Orthorhombic Sc4PAsBiSb from first principles

Sc4PAsBiSb was built from Sc4PAsBi2 (P2/m) by rearranging the As and Bi atoms into a pattern of space group C2/m, then replacing 50% of the Bi by Sb in an ordered pattern.

Method
Structure relaxed by r2SCAN in the program VASP. Relaxed separately: PBEsol (VASP) and the machine-learned potential PET-OMat-S.

Computing times, on virtual CPUs of a shared Intel Xeon server
Method | k-points | One run
r2SCAN (VASP) | 5×5×5 | 3.9 min on 8 CPUs
PBEsol (VASP) | 5×5×5 | 3.2 min on 4 CPUs
TASK (VASP) | 5×5×5 | 21 min on 6 CPUs
HSE06 (VASP) | 3×3×3 | 25 min on 16 CPUs
PET-OMat-S | n/a | under 1 s on 1 CPU
One run is the wall time to compute the 16-atom cell from scratch, at fixed geometry with those k-points, plus any analysis of its bands, orbitals and charges, which differs between methods.

The formation energy's elemental references include orthorhombic P. The density of states is a broadened average over interpolated bands, and can be 20% or more from the value at the Fermi level itself.

Structure
The crystal is orthorhombic (Imma). Its primitive cell in extended XYZ format, in Å:
16
Lattice="2.1817 -6.6223 3.9849 2.1817 -6.6223 -3.9849 4.79 6.5251 0" pbc="T T T"
P 2.395 3.263 0
P 4.577 -3.36 0
Sc 4.574 1.663 0
Sc 6.755 -4.959 0
Sc 4.58 -8.383 0
Sc 2.398 -1.76 0
Sc 3.484 -4.848 -1.992
Sc 3.498 -4.829 1.992
Sc 5.655 -1.891 -1.992
Sc 5.669 -1.872 1.992
As 3.486 -0.049 1.992
As 1.091 -3.311 -1.992
Sb 3.486 -0.049 -1.992
Sb 1.091 -3.311 1.992
Bi 0 0 0
Bi 2.182 -6.622 0

Properties
Formation energy (eV/atom): r2SCAN gives −1.265, PBEsol gives −1.118, PET-OMat-S gives −1.065
Volume per atom (Å³): r2SCAN gives 22.89, PBEsol gives 22.03, PET-OMat-S gives 22.95
Bulk modulus (GPa): PET-OMat-S gives 73
Density of states within 0.4 eV of E_F (states/eV per atom): r2SCAN gives 0.19, PBEsol gives 0.26

It has no band gap in r2SCAN, and the states at the Fermi level are mainly Sc d.

Stability
At 0 K, PET-OMat-S finds no imaginary vibration at the zone centre. Its r2SCAN energy of mixing from Sc4PAsBi2 and Sc4PAsSb2 in the Imma structure is −10 meV/atom.